Relaxed structures: AlTaO4

In AlTaO4, one Al atom in 6 was replaced by Si, Zn or Sn. All runs used one cell of 36 atoms, in which the atoms and the lattice relaxed.

Si substituting for Al in AlTaO4 (I41md), 1 in 6, spin-polarized, relaxed in PBE (VASP):
36
Lattice="-6.4863 0 0 0 -6.5023 0 3.2431 3.2512 8.9588" pbc="T T T"
Al -3.243 0 0.027
Ta 0 -3.251 0.061
O -5.258 0 0.136
O -1.228 0 0.136
O -3.243 -5.237 1.425
O -3.243 -1.265 1.425
O 0 -4.594 1.512
O 0 -1.908 1.512
Si 0 0 1.488
Ta -3.243 -3.251 1.563
O -5.27 0 2.825
O -1.217 0 2.825
O -4.547 -3.251 3.006
O -1.939 -3.251 3.006
Al 0 -3.251 3.012
Ta -3.243 0 3.031
O 0 -4.52 4.419
O 0 -1.982 4.419
Al -3.243 -3.251 4.474
O -3.243 -1.293 4.483
O -3.243 1.293 4.483
Ta 0 0 4.56
O -1.983 -3.251 5.899
O 1.983 -3.251 5.899
Al -3.243 0 5.971
O -1.296 0 6.003
O 1.296 0 6.003
Ta 0 -3.251 6.058
O -3.243 -1.265 7.404
O -3.243 1.265 7.404
Ta -3.243 -3.251 7.513
O 0 -1.964 7.524
Al 0 0 7.482
O 0 1.964 7.524
O -1.263 0 8.895
O 1.263 0 8.895

Zn substituting for Al in AlTaO4 (I41md), 1 in 6, relaxed in PBE (VASP):
36
Lattice="-6.582 0 0 0 -6.5715 0 3.291 3.2858 8.9985" pbc="T T T"
Ta 0 -3.286 0.083
O -3.291 -5.303 1.449
O -3.291 -1.269 1.449
O 0 -4.539 1.53
O 0 -2.033 1.53
Zn 0 0 1.497
Ta -3.291 -3.286 1.571
O -4.593 -3.286 3.016
O -1.989 -3.286 3.016
Al 0 -3.286 3.004
O -5.249 0 3.099
Ta -3.291 0 3.09
O -1.333 0 3.099
O 0 -4.556 4.44
O 0 -2.016 4.44
Al -3.291 -3.286 4.512
O -3.291 -1.317 4.541
O -3.291 1.317 4.541
Ta 0 0 4.577
O -2.013 -3.286 5.913
O 2.013 -3.286 5.913
Al -3.291 0 6.025
O -1.31 0 6.047
O 1.31 0 6.047
Ta 0 -3.286 6.064
O -3.291 -1.276 7.437
O -3.291 1.276 7.437
O 0 -1.956 7.473
Al 0 0 7.508
O 0 1.956 7.473
Ta -3.291 -3.286 7.57
O -1.876 -3.286 8.846
O 1.876 -3.286 8.846
O -1.27 0 8.945
O 1.27 0 8.945
Al 0 -3.286 8.997

Sn substituting for Al in AlTaO4 (I41md), 1 in 6, relaxed in PBE (VASP):
36
Lattice="-6.5737 0 0 0 -6.5681 0 3.2868 3.2841 9.1003" pbc="T T T"
O -3.287 -5.309 1.465
O -3.287 -1.259 1.465
Sn 0 0 1.507
O 0 -4.503 1.559
Ta -3.287 -3.284 1.595
O 0 -2.065 1.559
O -4.587 -3.284 3.045
O -1.987 -3.284 3.045
Al 0 -3.284 3.073
O -5.266 0 3.135
Ta -3.287 0 3.144
O -1.308 0 3.135
O 0 -4.562 4.51
Al -3.287 -3.284 4.52
O 0 -2.006 4.51
O -3.287 -1.309 4.581
O -3.287 1.309 4.581
Ta 0 0 4.731
O -2.009 -3.284 5.95
O 2.009 -3.284 5.95
Ta 0 -3.284 6.144
Al -3.287 0 6.069
O -1.317 0 6.144
O 1.317 0 6.144
Ta -3.287 -3.284 7.521
O -3.287 -1.276 7.501
O -3.287 1.276 7.501
O 0 -1.97 7.576
Al 0 0 7.632
O 0 1.97 7.576
O -1.929 -3.284 8.972
O 1.929 -3.284 8.972
Al 0 -3.284 9.092
Ta -3.287 0 9.092
O -1.275 0 9.056
O 1.275 0 9.056
